Computed properties of PtCuAl2 (P3m1)

PtCuAl2 was built from NiCuAl2 (P3m1; itself made from Cu by substitution) by replacing Ni by Pt.

VASP relaxed the cell in PBEsol, with PBE PAW potentials (Al, Cu, Pt), a 500 eV cutoff, Gaussian smearing of 0.1 eV. A copy was also relaxed with the machine-learned potential SevenNet-0.

Computing times, on virtual CPUs of a shared server
Method | k-points | One run
PBEsol (VASP) | 15×15×4 | not given
SCAN (GPAW) | 15×15×4 | 2.1 min on 4 CPUs
SevenNet-0 | n/a | under 1 s on 1 CPU
One run is the wall time to compute the 4-atom cell from scratch, at fixed geometry with those k-points, plus any analysis of its bands, orbitals and charges, which differs between methods.

The plasma energy is the unscreened one, from the bands' slopes on the Fermi surface, which was sampled on a fine grid of its own, and not on the k-mesh. It is not the plasmon's energy, which is shifted by transitions between bands. Among metals that have been measured, Drude fits to optical data mostly come within 10% of such values for simple and noble metals. They are up to about 40% lower for transition metals and their compounds, and lower still for strongly correlated ones. The mean over directions is a root mean square. Spin-orbit coupling can matter with Pt: in tests on metals with 5d elements, it lowered the plasma energy by 5% typically and 17% at most. The product ρλ of resistivity and mean free path follows from the Fermi surface alone, which was sampled on a fine grid of its own, and not on the k-mesh. It assumes one mean free path λ for all electrons, and gives neither ρ nor λ by itself. The smaller it is, the less resistivity a thin film's or wire's surfaces add. As a guide to real films it is rough: among metals that have been measured, fits to resistivity against thickness match it for some, and are larger for most, at times tenfold. The mean over directions is a harmonic one. Spin-orbit coupling can matter with Pt: in tests on W and Pt, it raised ρλ by 10 to 25%.

The crystal is trigonal (P3m1). Its primitive cell in POSCAR format:
PtCuAl2
1.0
2.8524 0 0
-1.4262 2.4702 0
0 0 8.212
Al Pt Cu
2 1 1
Direct
0 0 0.4871
0.6667 0.3333 0.7611
0 0 0.9972
0.3333 0.6667 0.2546

Property | Method and value
Formation energy (eV/atom) | PBEsol gives −0.260, SevenNet-0 gives −0.297
Volume per atom (Å³) | PBEsol gives 14.47, SevenNet-0 gives 15.06
Drude plasma energy (mean over directions), in eV | PBEsol gives 6.88
Resistivity times mean free path, ρλ (mean over directions), in 10⁻¹⁶ Ω m² | PBEsol gives 9.21

It has no band gap in PBEsol. The force field EAM has no result, as it relaxes the crystal to another structure.

At 0 K, PBEsol finds no imaginary vibration at the zone centre, though SevenNet-0 finds it unstable, with imaginary vibration in a supercell of 64 atoms (down to 40i cm⁻¹).